Relaxed structures: PbO2

In PbO2, one O atom in 16 was replaced by H or C. All runs used one cell of 24 atoms, in which the atoms and the lattice relaxed.

H substituting for O in PbO2 (Pbcn), 1 in 16, relaxed in r2SCAN:
24
Lattice="-5.0416 0.008 -5.4755 5.0989 0.0525 -5.528 -5.0967 -6.0129 0.0592" pbc="T T T"
Pb -2.57 -4.061 -9.635
Pb -0.082 -1.194 -9.541
O -6.151 -5.396 -8.673
O -1.364 -2.526 -8.57
O 1.195 -0.557 -7.884
O -3.694 -3.589 -7.793
Pb -5.075 -4.916 -6.827
Pb -2.562 -1.937 -6.844
O -1.206 -0.526 -5.927
O 4.037 -0.52 -5.908
O -6.368 -3.522 -5.808
O -1.34 -3.543 -5.848
H -8.851 -5.18 -5.056
O 1.436 -2.296 -5.087
O -3.916 -5.385 -5.041
O -3.646 -2.317 -5.003
Pb -0.014 -1.051 -4.154
Pb -2.529 -4.058 -4.087
O -6.299 -5.461 -3.122
O -1.324 -2.425 -3.118
O -3.684 -3.598 -2.29
O 1.181 -0.546 -2.344
Pb -5.145 -4.914 -1.411
Pb -2.501 -1.913 -1.36

H substituting for O in PbO2 (Pbcn), 1 in 16, relaxed in PBEsol:
24
Lattice="-5.0538 0.0078 -5.4642 5.1216 0.0487 -5.5263 -5.1122 -5.9892 0.0619" pbc="T T T"
Pb -2.57 -4.068 -9.63
Pb -0.072 -1.214 -9.534
O -6.186 -5.409 -8.642
O -1.338 -2.557 -8.539
O 1.212 -0.533 -7.896
O -3.704 -3.559 -7.798
Pb -5.09 -4.881 -6.821
Pb -2.559 -1.919 -6.842
O -1.221 -0.498 -5.903
O 4.054 -0.499 -5.896
O -6.367 -3.478 -5.773
O -1.32 -3.505 -5.824
H -8.887 -5.18 -5.055
O 1.45 -2.298 -5.089
O -3.919 -5.384 -5.048
O -3.647 -2.321 -5.004
Pb -0.012 -1.064 -4.151
Pb -2.532 -4.056 -4.083
O -6.337 -5.474 -3.097
O -1.307 -2.448 -3.093
O 1.193 -0.522 -2.355
O -3.701 -3.562 -2.296
Pb -5.163 -4.876 -1.413
Pb -2.508 -1.887 -1.36

C substituting for O in PbO2 (Pbcn), 1 in 16, relaxed in r2SCAN:
24
Lattice="-5.2012 -0.1983 -5.4157 5.3594 0.2602 -5.5673 -5.5503 -6.7313 0.1164" pbc="T T T"
Pb -2.205 -4.147 -9.488
Pb -0.265 -1.157 -9.371
O -6.353 -5.884 -8.636
O -1.444 -2.54 -8.276
O -3.901 -4.127 -7.987
O 1.064 -0.774 -7.618
Pb -5.045 -5.5 -6.871
Pb -3.186 -2.518 -6.761
O -2.01 -0.204 -6.319
O 3.998 -0.648 -5.853
O -6.497 -4.257 -5.844
O -1.838 -3.784 -5.777
C -8.173 -6.132 -5.671
O 1.698 -2.645 -5.052
O -4.12 -5.773 -4.99
O -4.034 -2.477 -4.761
Pb -0.087 -1.316 -4.201
Pb -2.859 -4.347 -3.949
O -1.589 -2.695 -3.069
O -6.767 -6.041 -3.009
O 1.033 -0.856 -2.343
O -3.837 -4.17 -2.117
Pb -2.648 -2.378 -1.3
Pb -5.64 -5.663 -1.136
